Relaxed structures: Hf5Zr2N7

The amount of C in Hf5Zr2N7 was varied, by putting it in place of one N atom (site 4 of 4) in cells of 42 and 14 atoms. In each cell the atoms and the lattice relaxed.

Hf5Zr2N7 (R-3m), relaxed in r2SCAN (VASP):
{"group": "R-3m", "cell": {"a": 3.203, "c": 55.1}, "sites": [["Hf", "3b", 0, 0, 0.5], ["Hf", "6c", 0, 0, 0.2141], ["Hf", "6c", 0, 0, 0.3574], ["N", "3a", 0, 0, 0], ["N", "6c", 0, 0, 0.143], ["N", "6c", 0, 0, 0.2871], ["N", "6c", 0, 0, 0.4301], ["Zr", "6c", 0, 0, 0.0715]]}

Hf5Zr2N7 (R-3m), relaxed in PBEsol (VASP):
{"group": "R-3m", "cell": {"a": 3.187, "c": 54.732}, "sites": [["Hf", "3b", 0, 0, 0.5], ["Hf", "6c", 0, 0, 0.2141], ["Hf", "6c", 0, 0, 0.3573], ["N", "3a", 0, 0, 0], ["N", "6c", 0, 0, 0.143], ["N", "6c", 0, 0, 0.2867], ["N", "6c", 0, 0, 0.4298], ["Zr", "6c", 0, 0, 0.0715]]}

C substituting for N (site 4 of 4) in Hf5Zr2N7 (R-3m), 4.76% C, relaxed in r2SCAN (VASP):
{"group": "C2/m", "cell": {"a": 5.553, "b": 9.62, "c": 18.498, "beta": 95.77}, "sites": [["C", "2a", 0, 0, 0], ["Hf", "2d", 0, 0.5, 0.5], ["Hf", "4h", 0, 0.1667, 0.5], ["Hf", "4i", 0.147, 0.5, 0.928], ["Hf", "4i", 0.2138, 0, 0.6418], ["Hf", "8j", 0.1404, 0.1643, 0.9281], ["Hf", "8j", 0.2139, 0.3333, 0.6421], ["N", "4g", 0, 0.3334, 0], ["N", "4i", 0.0689, 0.5, 0.7091], ["N", "4i", 0.1433, 0, 0.4292], ["N", "4i", 0.2136, 0.5, 0.1399], ["N", "8j", 0.0701, 0.1671, 0.7092], ["N", "8j", 0.1429, 0.3332, 0.4293], ["N", "8j", 0.2131, 0.1664, 0.14], ["Zr", "4i", 0.0716, 0, 0.2161], ["Zr", "8j", 0.0716, 0.3334, 0.2149]]}

C substituting for N (site 4 of 4) in Hf5Zr2N7 (R-3m), 4.76% C, relaxed in PBEsol (VASP):
{"group": "C2/m", "cell": {"a": 5.524, "b": 9.571, "c": 18.375, "beta": 95.79}, "sites": [["C", "2a", 0, 0, 0], ["Hf", "2d", 0, 0.5, 0.5], ["Hf", "4h", 0, 0.1667, 0.5], ["Hf", "4i", 0.1459, 0.5, 0.9281], ["Hf", "4i", 0.2138, 0, 0.6419], ["Hf", "8j", 0.141, 0.1649, 0.9282], ["Hf", "8j", 0.214, 0.3333, 0.6421], ["N", "4g", 0, 0.3334, 0], ["N", "4i", 0.0694, 0.5, 0.7101], ["N", "4i", 0.1433, 0, 0.4292], ["N", "4i", 0.2141, 0.5, 0.1407], ["N", "8j", 0.0704, 0.1671, 0.7101], ["N", "8j", 0.143, 0.3333, 0.4292], ["N", "8j", 0.2133, 0.1663, 0.1408], ["Zr", "4i", 0.0715, 0, 0.2159], ["Zr", "8j", 0.0716, 0.3334, 0.2149]]}

C substituting for N (site 4 of 4) in Hf5Zr2N7 (R-3m), 14.3% C, relaxed in r2SCAN (VASP):
14
Lattice="-3.2189 0 0 1.6095 -2.7877 0 1.6095 0.9292 18.3945" pbc="T T T"
C 0 0 0
Hf -1.609 -0.929 1.312
N 0 -1.858 2.631
Zr 0 0 3.988
N -1.609 -0.929 5.354
Hf 0 -1.858 6.597
N 0 0 7.905
Hf 1.609 -0.929 9.197
N 0 -1.858 10.489
Hf 0 0 11.798
N 1.609 -0.929 13.041
Zr 0 -1.858 14.406
N 0 0 15.764
Hf 1.609 -0.929 17.083

C substituting for N (site 4 of 4) in Hf5Zr2N7 (R-3m), 14.3% C, relaxed in PBEsol (VASP):
14
Lattice="-3.2022 0 0 1.6011 -2.7732 0 1.6011 0.9244 18.2765" pbc="T T T"
C 0 0 0
Hf -1.601 -0.924 1.308
N 0 -1.849 2.62
Zr 0 0 3.96
N -1.601 -0.924 5.306
Hf 0 -1.849 6.554
N 0 0 7.853
Hf 1.601 -0.924 9.138
N 0 -1.849 10.424
Hf 0 0 11.722
N 1.601 -0.924 12.971
Zr 0 -1.849 14.316
N 0 0 15.656
Hf 1.601 -0.924 16.969
